Relaxed structures: LaZnAsN

Films of LaZnAsN with (11-20) faces were cut to different thicknesses. Each has the bulk's composition, and bare surfaces. Indices refer to the conventional cell of the ordered crystal (R3m). The in-plane lattice was held at the bulk's, and all atoms relaxed.

LaZnAsN (R3m), relaxed in PBEsol:
{"group": "R3m", "cell": {"a": 3.964, "c": 17.709}, "sites": [["As", "3a", 0, 0, 0.1977], ["La", "3a", 0, 0, 0.9994], ["N", "3a", 0, 0, 0.6979], ["Zn", "3a", 0, 0, 0.8057]]}

The (11-20) surface of LaZnAsN (R3m), 4.0 Å film, relaxed in r2SCAN:
8
Lattice="6.4677 0.0413 0 -2.4933 6.4316 0 0 0 14.9819" pbc="T T F"
As 1.719 2.229 6.245
La -1.171 3.529 6.434
Zn 3.364 1.003 7.467
N 5.125 1.675 7.493
Zn 2.118 4.219 7.515
N 3.878 4.891 7.489
La 0.075 0.313 8.547
As 0.473 5.445 8.737

The (11-20) surface of LaZnAsN (R3m), 4.0 Å film, relaxed in PBEsol:
8
Lattice="6.3312 0 0 -2.4816 6.4012 0 0 0 14.9819" pbc="T T F"
As 1.635 2.207 6.235
La -1.163 3.556 6.434
Zn 3.279 0.948 7.417
N 5.042 1.606 7.383
Zn 2.038 4.149 7.565
N 3.801 4.807 7.599
La 0.078 0.356 8.548
As 0.394 5.407 8.747

The (11-20) surface of LaZnAsN (R3m), 5.9 Å film, relaxed in r2SCAN:
12
Lattice="6.4677 0.0413 0 -2.4933 6.4316 0 0 0 16.9637" pbc="T T F"
As 1.854 2.024 6.477
La 5.177 3.266 6.528
N 3.892 5.034 6.732
Zn 2.178 4.357 6.971
La 0.095 0.095 8.482
Zn 3.21 1.422 8.482
N 5.037 2.106 8.482
As 0.517 5.266 8.482
Zn 2.178 4.357 9.993
N 3.892 5.034 10.231
La 5.177 3.266 10.436
As 1.854 2.024 10.487

The (11-20) surface of LaZnAsN (R3m), 5.9 Å film, relaxed in PBEsol:
12
Lattice="6.3312 0 0 -2.4816 6.4012 0 0 0 16.9637" pbc="T T F"
As 1.798 1.964 6.423
La -1.251 3.228 6.54
N 3.788 4.979 6.753
Zn 2.089 4.268 6.999
La 0.081 0.105 8.482
Zn 3.103 1.442 8.482
N 4.942 2.077 8.482
As 0.443 5.253 8.482
Zn 2.089 4.268 9.965
N 3.788 4.979 10.21
La -1.251 3.228 10.424
As 1.798 1.964 10.541

The (11-20) surface of LaZnAsN (R3m), 7.9 Å film, relaxed in r2SCAN:
16
Lattice="6.4677 0.0413 0 -2.4933 6.4316 0 0 0 18.9456" pbc="T T F"
As 1.788 1.958 6.419
La -1.189 3.279 6.502
N 3.904 4.968 6.872
Zn 2.229 4.186 7.072
Zn 3.221 1.424 8.373
N 5.038 2.106 8.368
La -0.011 0.105 8.502
As 0.601 5.277 8.532
As 1.848 2.061 10.414
La -1.258 3.321 10.443
Zn 1.975 4.64 10.573
N 3.791 5.322 10.578
Zn 3.476 0.97 11.873
N 5.15 1.752 12.073
La 0.058 0.064 12.443
As 0.541 5.174 12.526

The (11-20) surface of LaZnAsN (R3m), 7.9 Å film, relaxed in PBEsol:
16
Lattice="6.3312 0 0 -2.4816 6.4012 0 0 0 18.9456" pbc="T T F"
As 1.727 1.892 6.403
La -1.148 3.279 6.524
N 3.805 4.907 6.899
Zn 2.144 4.104 7.11
Zn 3.128 1.411 8.381
N 4.941 2.078 8.379
La -0.018 0.112 8.509
As 0.527 5.253 8.529
As 1.768 2.052 10.417
La -1.259 3.313 10.437
Zn 1.888 4.612 10.564
N 3.7 5.279 10.566
Zn 3.385 0.903 11.836
N 5.045 1.707 12.047
La 0.093 0.078 12.422
As 0.486 5.093 12.543
